Relaxed structures: CaAuAl

One point defect at a time was put into CaAuAl: Al-on-Ca antisite; Au interstitial. The perfect cell has 24 atoms. Its lattice was held, and the atoms relaxed.

A neutral Al-on-Ca antisite in CaAuAl (Pnma), 24-atom cell, relaxed in r2SCAN:
24
Lattice="-7.2974 4.5063 0 7.2974 4.5063 0 0 -4.5063 -7.7532" pbc="T T T"
Al -2.519 1.127 -7.253
Al 4.656 1.127 -7.293
Au -5.145 1.127 -6.885
Au 2.077 1.127 -6.776
Ca -0.148 -1.132 -6.364
Ca -0.148 3.385 -6.364
Ca -3.777 3.299 -5.211
Ca 3.52 3.46 -5.211
Au 5.714 1.127 -4.774
Au -1.587 1.127 -4.664
Al 1.053 1.127 -4.386
Al 1.136 5.633 -4.387
Al -1.103 -1.147 -3.382
Al -1.103 3.4 -3.382
Au -5.794 3.362 -2.97
Au 1.503 3.397 -2.97
Ca 3.719 1.127 -2.454
Al -3.103 1.127 -2.45
Ca 0.136 1.127 -1.403
Ca 0.116 5.633 -1.404
Au -2.164 3.323 -0.98
Au 5.134 3.437 -0.98
Al -4.735 3.261 -0.548
Al 2.562 3.499 -0.548

A neutral Al-on-Ca antisite in CaAuAl (Pnma), 24-atom cell, relaxed in PBEsol:
24
Lattice="-7.2463 4.4824 0 7.2463 4.4824 0 0 -4.4824 -7.6992" pbc="T T T"
Al -2.479 1.121 -7.188
Al 4.646 1.121 -7.227
Au -5.105 1.121 -6.866
Au 2.064 1.121 -6.743
Ca -0.136 -1.128 -6.314
Ca -0.136 3.369 -6.314
Ca -3.734 3.292 -5.189
Ca 3.513 3.431 -5.189
Au 5.699 1.121 -4.728
Au -1.575 1.121 -4.616
Al 1.06 1.121 -4.352
Al 1.168 5.603 -4.371
Al -1.098 -1.14 -3.347
Al -1.098 3.382 -3.347
Au -5.729 3.337 -2.957
Au 1.517 3.386 -2.957
Al -3.234 1.121 -2.461
Ca 3.697 1.121 -2.432
Ca 0.101 1.121 -1.406
Ca 0.117 5.603 -1.401
Au -2.153 3.308 -0.954
Au 5.094 3.415 -0.954
Al -4.722 3.261 -0.538
Al 2.524 3.462 -0.538

A neutral Au interstitial in CaAuAl (Pnma), 24-atom cell, relaxed in r2SCAN:
25
Lattice="-7.2974 4.5063 0 7.2974 4.5063 0 0 -4.5063 -7.7532" pbc="T T T"
Au 2.17 1.127 -7.569
Al -2.363 1.127 -7.26
Al 4.83 1.127 -7.063
Au -5.163 1.127 -6.931
Ca 0.041 -1.001 -6.284
Ca 0.041 3.254 -6.284
Ca -3.619 -0.828 -5.335
Ca -3.619 3.081 -5.335
Au 2.931 1.127 -5.033
Au -1.557 1.127 -4.745
Au 5.873 1.127 -4.662
Al 1.161 5.633 -4.468
Al 0.783 1.127 -3.939
Al -1.118 -1.04 -3.281
Al -1.118 3.293 -3.281
Au -5.767 3.355 -3.024
Au 1.531 3.405 -3.024
Ca -3.548 1.127 -2.373
Ca 3.837 1.127 -2.382
Ca -0.008 5.633 -1.61
Ca 0.002 1.127 -1.135
Au -2.113 3.359 -0.773
Au 5.184 3.401 -0.773
Al 2.521 3.264 -0.622
Al -4.776 3.495 -0.622

A neutral Au interstitial in CaAuAl (Pnma), 24-atom cell, relaxed in PBEsol:
25
Lattice="-7.2463 4.4824 0 7.2463 4.4824 0 0 -4.4824 -7.6992" pbc="T T T"
Au 2.132 1.121 -7.458
Al -2.311 1.121 -7.199
Al 4.798 1.121 -7.009
Au -5.124 1.121 -6.917
Ca 0.036 -1.011 -6.239
Ca 0.036 3.252 -6.239
Ca -3.603 -0.811 -5.319
Ca -3.603 3.052 -5.319
Au 2.984 1.121 -4.955
Au -1.553 1.121 -4.691
Au 5.839 1.121 -4.605
Al 1.168 5.603 -4.449
Al 0.797 1.121 -3.953
Al -1.133 -1.047 -3.251
Al -1.133 3.288 -3.251
Au -5.719 3.338 -3.032
Au 1.527 3.385 -3.032
Ca -3.536 1.121 -2.352
Ca 3.81 1.121 -2.318
Ca 0.009 5.603 -1.599
Ca -0.007 1.121 -1.16
Au -2.104 3.334 -0.758
Au 5.143 3.389 -0.758
Al 2.478 3.267 -0.63
Al -4.768 3.457 -0.63
